Relaxed structures: Ta2CoP

In Ta2CoP, every Ta atom was replaced by Ti, Mo or Hf. Each began in the structure of Ta2CoP, and the atoms and the lattice relaxed within its symmetry.

Ta2CoP (Amm2), relaxed in vdW-DF-cx (VASP):
{"group": "Amm2", "cell": {"a": 3.489, "b": 3.427, "c": 9.442}, "sites": [["Co", "2a", 0, 0, 0.7265], ["P", "2b", 0.5, 0, 0.5858], ["Ta", "2a", 0, 0, 0.0001], ["Ta", "2b", 0.5, 0, 0.3094]]}

Ta2CoP (Amm2), relaxed in r2SCAN (our DFT code):
{"group": "Amm2", "cell": {"a": 3.465, "b": 3.474, "c": 9.429}, "sites": [["Co", "2a", 0, 0, 0.2738], ["P", "2b", 0.5, 0, 0.414], ["Ta", "2a", 0, 0, 0.9989], ["Ta", "2b", 0.5, 0, 0.6915]]}

Ti2CoP (Amm2), unstable to distortion according to a learned potential, relaxed in vdW-DF-cx (VASP):
{"group": "Amm2", "cell": {"a": 3.547, "b": 3.328, "c": 9.143}, "sites": [["Co", "2a", 0, 0, 0.7361], ["P", "2b", 0.5, 0, 0.5786], ["Ti", "2a", 0, 0, 0.007], ["Ti", "2b", 0.5, 0, 0.3001]]}

Ti2CoP (Amm2), unstable to distortion according to a learned potential, relaxed in r2SCAN (our DFT code):
{"group": "Amm2", "cell": {"a": 3.505, "b": 3.419, "c": 9.154}, "sites": [["Co", "2a", 0, 0, 0.7372], ["P", "2b", 0.5, 0, 0.5798], ["Ti", "2a", 0, 0, 0.0062], ["Ti", "2b", 0.5, 0, 0.2986]]}

Mo2CoP (Amm2), relaxed in vdW-DF-cx (VASP):
{"group": "Amm2", "cell": {"a": 3.348, "b": 3.478, "c": 9.02}, "sites": [["Co", "2a", 0, 0, 0.272], ["Mo", "2a", 0, 0, 0.9991], ["Mo", "2b", 0.5, 0, 0.6902], ["P", "2b", 0.5, 0, 0.4169]]}

Mo2CoP (Amm2), relaxed in r2SCAN (our DFT code):
{"group": "Amm2", "cell": {"a": 3.352, "b": 3.499, "c": 9.013}, "sites": [["Co", "2a", 0, 0, 0.273], ["Mo", "2a", 0, 0, 0.9988], ["Mo", "2b", 0.5, 0, 0.6902], ["P", "2b", 0.5, 0, 0.4162]]}

Hf2CoP (Amm2), unstable to distortion according to a learned potential, relaxed in vdW-DF-cx (VASP):
{"group": "Amm2", "cell": {"a": 3.673, "b": 3.534, "c": 9.672}, "sites": [["Co", "2a", 0, 0, 0.7287], ["Hf", "2a", 0, 0, 0.009], ["Hf", "2b", 0.5, 0, 0.302], ["P", "2b", 0.5, 0, 0.5821]]}

Hf2CoP (Amm2), unstable to distortion according to a learned potential, relaxed in r2SCAN (our DFT code):
{"group": "Amm2", "cell": {"a": 3.669, "b": 3.579, "c": 9.714}, "sites": [["Co", "2a", 0, 0, 0.7281], ["Hf", "2a", 0, 0, 0.0091], ["Hf", "2b", 0.5, 0, 0.3016], ["P", "2b", 0.5, 0, 0.5829]]}

Mo2CoP (Amm2), held on the lattice of Ta2CoP, relaxed in PBEsol (our DFT code):
{"group": "Amm2", "cell": {"a": 3.471, "b": 3.438, "c": 9.394}, "sites": [["Co", "2a", 0, 0, 0.7257], ["Mo", "2a", 0, 0, 0.996], ["Mo", "2b", 0.5, 0, 0.3135], ["P", "2b", 0.5, 0, 0.5866]]}

Mo2CoP (Amm2), held on the lattice of Ta2CoP, relaxed in vdW-DF-cx (VASP):
{"group": "Amm2", "cell": {"a": 3.49, "b": 3.427, "c": 9.442}, "sites": [["Co", "2a", 0, 0, 0.7261], ["Mo", "2a", 0, 0, 0.9949], ["Mo", "2b", 0.5, 0, 0.3141], ["P", "2b", 0.5, 0, 0.5867]]}

Mo2CoP (Amm2), held on the lattice of Ta2CoP, relaxed in r2SCAN (our DFT code):
{"group": "Amm2", "cell": {"a": 3.465, "b": 3.474, "c": 9.429}, "sites": [["Co", "2a", 0, 0, 0.2748], ["Mo", "2a", 0, 0, 0.0047], ["Mo", "2b", 0.5, 0, 0.6858], ["P", "2b", 0.5, 0, 0.4129]]}
